Computed properties of MoWReS5Te (Cm)

MoWReS5Te was derived from Mo2ReS5Te (Cm; itself made from MoS2 by substitution) by replacing 50% of the Mo by W in an ordered pattern.

How was it computed?
r2SCAN+D3(BJ): meta-GGA DFT (our DFT code), gave the structure
HSE06+D3(BJ): hybrid DFT (our DFT code), relaxed for itself
rVV10: plane-wave DFT (our DFT code), relaxed for itself

Computing times, on virtual CPUs of a shared AMD EPYC server
Method | k-points | One run
r2SCAN+D3(BJ) (our DFT code) | 9×5×9 | 3.2 min on 1 CPU
rVV10 (our DFT code) | 9×5×9 | 2 min on 1 CPU
r2SCAN-L (VASP) | 9×5×9 | not given
LAK (VASP) | 9×5×9 | not given
HSE06+D3(BJ) (our DFT code) | 9×5×9 | 2.4 min on 8 CPUs
One run is the wall time to compute the 9-atom cell from scratch, at fixed geometry with those k-points, plus any analysis of its bands, orbitals and charges, which differs between methods.

The formation energy's elemental references include the S8 molecule. HSE06+D3(BJ) (our DFT code): In tests on layered crystals, this functional made a layer's own lattice about 1% too small, and put the layers about 3% too close. HSE06+D3(BJ) tends to make a metal's bands too wide and its moments too large, so a GGA is often nearer to measurement. The density of states is a broadened average over interpolated bands, and can be 20% or more from the value at the Fermi level itself. The k-mesh alone can make changes of about 3% in the density of states, so its trend here is hardly resolved.

Where are the atoms?
Monoclinic, Cm (No. 8), with a = 17.017 Å, b = 3.198 Å, c = 6.610 Å, β = 105.4°
S 2a (0.8008, 0, 0.223), 2a (0.1351, 0, 0.251), 2a (0.0812, 0, 0.761), 2a (0.4729, 0, 0.256), 2a (0.4235, 0, 0.765)
W 2a (0.0020, 0, 0.011)
Mo 2a (0.6578, 0, 0.003)
Te 2a (0.7483, 0, 0.714)
Re 2a (0.3442, 0, 0.009)

What is known of its stability?
At 0 K, r2SCAN+D3(BJ) finds no imaginary vibration at the zone centre. Its r2SCAN+D3(BJ) energy of mixing from Mo2ReS5Te and W2ReS5Te in the Cm structure is −8 meV/atom.

What does the calculation predict?
Property | r2SCAN+D3(BJ) | HSE06+D3(BJ) | rVV10
Formation energy (eV/atom) | −0.712 | −0.726 | −0.621
Volume per atom (Å³) | 19.26 | 17.80 | 19.97
Bulk modulus (GPa) | n/a | n/a | 48
Density of states within 0.4 eV of E_F (states/eV per atom) | 0.31 | 0.24 | 0.36

It has no band gap in r2SCAN+D3(BJ), and the states at the Fermi level are mainly Re d and Mo d. It has none in HSE06+D3(BJ) either.